Relaxed structures: W5Cr3N8

The amount of Ti in W5Cr3N8 was varied, by putting it in place of one Cr atom (site 1 of 3) in cells of 64 and 32 atoms. In each cell the atoms and the lattice relaxed.

W5Cr3N8 (P3m1), spin-polarized, relaxed in r2SCAN:
{"group": "P3m1", "cell": {"a": 2.976, "c": 23.544}, "sites": [["Cr", "1b", "1/3", "2/3", 0.0944], ["Cr", "1b", "1/3", "2/3", 0.3389], ["Cr", "1b", "1/3", "2/3", 0.8499], ["N", "1b", "1/3", "2/3", 0.0135], ["N", "1b", "1/3", "2/3", 0.2583], ["N", "1b", "1/3", "2/3", 0.5023], ["N", "1b", "1/3", "2/3", 0.7683], ["N", "1c", "2/3", "1/3", 0.1221], ["N", "1c", "2/3", "1/3", 0.3664], ["N", "1c", "2/3", "1/3", 0.6343], ["N", "1c", "2/3", "1/3", 0.8774], ["W", "1b", "1/3", "2/3", 0.586], ["W", "1c", "2/3", "1/3", 0.207], ["W", "1c", "2/3", "1/3", 0.4512], ["W", "1c", "2/3", "1/3", 0.7178], ["W", "1c", "2/3", "1/3", 0.9623]]}

W5Cr3N8 (P3m1), spin-polarized, relaxed in PBEsol:
{"group": "P3m1", "cell": {"a": 2.954, "c": 23.406}, "sites": [["Cr", "1b", "1/3", "2/3", 0.0942], ["Cr", "1b", "1/3", "2/3", 0.3382], ["Cr", "1b", "1/3", "2/3", 0.8502], ["N", "1b", "1/3", "2/3", 0.0141], ["N", "1b", "1/3", "2/3", 0.2581], ["N", "1b", "1/3", "2/3", 0.5016], ["N", "1b", "1/3", "2/3", 0.7696], ["N", "1c", "2/3", "1/3", 0.1217], ["N", "1c", "2/3", "1/3", 0.3657], ["N", "1c", "2/3", "1/3", 0.6345], ["N", "1c", "2/3", "1/3", 0.8779], ["W", "1b", "1/3", "2/3", 0.586], ["W", "1c", "2/3", "1/3", 0.2066], ["W", "1c", "2/3", "1/3", 0.4505], ["W", "1c", "2/3", "1/3", 0.7185], ["W", "1c", "2/3", "1/3", 0.9627]]}

Ti substituting for Cr (site 1 of 3) in W5Cr3N8 (P3m1), 8.33% Ti, spin-polarized, relaxed in r2SCAN:
64
Lattice="5.9589 0.0002 -0.0003 -2.9793 5.1604 0 -0.001 -0.0006 23.5776" pbc="T T T"
N 0.002 1.722 0.218
N 2.98 1.734 0.306
N -1.499 4.296 0.306
N 1.502 4.296 0.306
Ti 0.001 1.721 2.112
Cr 2.981 1.723 2.229
Cr -1.49 4.3 2.229
Cr 1.493 4.3 2.228
N 1.502 0.854 2.904
N 4.459 0.853 2.904
N 2.981 3.441 2.874
N 0.002 3.454 2.904
W 1.497 0.857 4.895
W 4.465 0.857 4.895
W 0.001 3.447 4.895
W 2.981 3.441 4.883
N 0.002 1.72 6.093
N 2.981 1.726 6.099
N -1.493 4.298 6.099
N 1.496 4.298 6.099
Cr 0.001 1.72 7.99
Cr 2.981 1.721 7.999
Cr -1.489 4.3 8
Cr 1.492 4.301 8
N 1.489 0.861 8.638
N 4.472 0.862 8.638
N 0.002 3.439 8.638
N 2.981 3.441 8.641
W 1.491 0.861 10.635
W 4.471 0.861 10.635
W 0.002 3.44 10.635
W 2.981 3.441 10.638
N 0.001 1.721 11.835
N 2.981 1.718 11.836
N -1.485 4.303 11.836
N 1.489 4.303 11.836
W 0.003 1.72 13.806
W 2.983 1.717 13.808
W -1.484 4.303 13.808
W 1.49 4.303 13.807
N 1.491 0.862 14.942
N 4.475 0.862 14.942
N 0.004 3.438 14.942
N 2.983 3.441 14.936
W 1.491 0.861 16.906
W 4.468 0.861 16.907
W 0.001 3.443 16.907
W 2.979 3.442 16.903
N -0.001 1.722 18.091
N 2.978 1.723 18.094
N -1.492 4.301 18.094
N 1.491 4.301 18.095
Cr 0 1.722 20.017
Cr 2.979 1.725 20.013
Cr -1.493 4.3 20.014
Cr 1.492 4.3 20.015
N 1.493 0.86 20.657
N 4.466 0.86 20.658
N 0 3.446 20.658
N 2.98 3.442 20.666
W 1.508 0.851 22.652
W 4.45 0.851 22.652
W 2.98 3.442 22.672
W 0 3.463 22.652

Ti substituting for Cr (site 1 of 3) in W5Cr3N8 (P3m1), 8.33% Ti, spin-polarized, relaxed in PBEsol:
64
Lattice="5.9116 0.0001 -0.0003 -2.9557 5.1192 -0.0001 -0.001 -0.0013 23.4808" pbc="T T T"
N 0.002 1.709 0.224
N 2.958 1.723 0.312
N -1.488 4.262 0.312
N 1.492 4.262 0.311
Ti 0.001 1.708 2.122
Cr 2.957 1.716 2.194
Cr -1.482 4.264 2.193
Cr 1.486 4.264 2.193
N 2.957 3.415 2.848
N 1.52 0.832 2.899
N 4.395 0.831 2.899
N 0.002 3.461 2.899
W 1.485 0.852 4.873
W 4.43 0.852 4.873
W 0.002 3.42 4.873
W 2.958 3.414 4.852
N 0.002 1.708 6.07
N 2.957 1.721 6.072
N -1.488 4.26 6.073
N 1.491 4.26 6.072
Cr 0.001 1.706 7.939
Cr 2.956 1.706 7.949
Cr -1.478 4.265 7.949
Cr 1.479 4.266 7.948
N 1.476 0.854 8.595
N 4.436 0.854 8.595
N 0.001 3.41 8.595
N 2.956 3.412 8.594
W 1.479 0.852 10.58
W 4.434 0.853 10.58
W 0.001 3.412 10.58
W 2.956 3.412 10.581
N 0.001 1.706 11.774
N 2.957 1.706 11.776
N -1.478 4.265 11.776
N 1.479 4.265 11.776
W 0.001 1.706 13.747
W 2.957 1.706 13.751
W -1.477 4.265 13.751
W 1.479 4.265 13.751
N 1.477 0.854 14.884
N 4.437 0.854 14.884
N 0.001 3.41 14.884
N 2.957 3.412 14.886
W 1.48 0.852 16.85
W 4.433 0.852 16.85
W 0.001 3.414 16.85
W 2.957 3.412 16.853
N 0.001 1.706 18.04
N 2.957 1.706 18.048
N -1.477 4.265 18.048
N 1.479 4.265 18.048
Cr 0.001 1.708 19.924
Cr 2.957 1.708 19.934
Cr -1.477 4.267 19.934
Cr 1.479 4.267 19.934
N 1.477 0.855 20.585
N 4.436 0.856 20.585
N 0.001 3.412 20.585
N 2.957 3.414 20.585
W 1.492 0.847 22.567
W 4.421 0.847 22.566
W 0.001 3.43 22.566
W 2.957 3.414 22.577

Ti substituting for Cr (site 1 of 3) in W5Cr3N8 (P3m1), 16.7% Ti, spin-polarized, relaxed in r2SCAN:
32
Lattice="2.9705 -0.0003 -0.0475 -1.4855 2.5732 -0.0001 -0.7321 -0.424 47.1062" pbc="T T T"
N 0.705 2.133 0.445
Ti -0.756 1.29 2.008
N 0.743 0.44 2.85
W 0.774 0.458 4.841
N -0.692 1.328 6.065
Cr -0.661 1.343 7.956
N 0.835 0.491 8.602
W 0.866 0.509 10.6
N -0.6 1.378 11.818
W -0.57 1.396 13.791
N 0.933 0.549 14.916
W 0.963 0.568 16.884
N -0.503 1.437 18.092
Cr -0.474 1.453 20.011
N 1.022 0.602 20.649
W 1.053 0.62 22.648
N -0.413 1.49 23.87
Cr -0.382 1.508 25.773
N 1.114 0.657 26.415
W 1.146 0.675 28.416
N -0.32 1.545 29.64
Cr -0.289 1.563 31.537
N 1.207 0.711 32.172
W 1.239 0.73 34.17
N -0.226 1.599 35.389
W -0.194 1.617 37.362
N 1.31 0.769 38.484
W 1.342 0.789 40.453
N -0.124 1.659 41.664
Cr -0.091 1.673 43.578
N 1.404 0.821 44.207
W 1.437 0.839 46.213
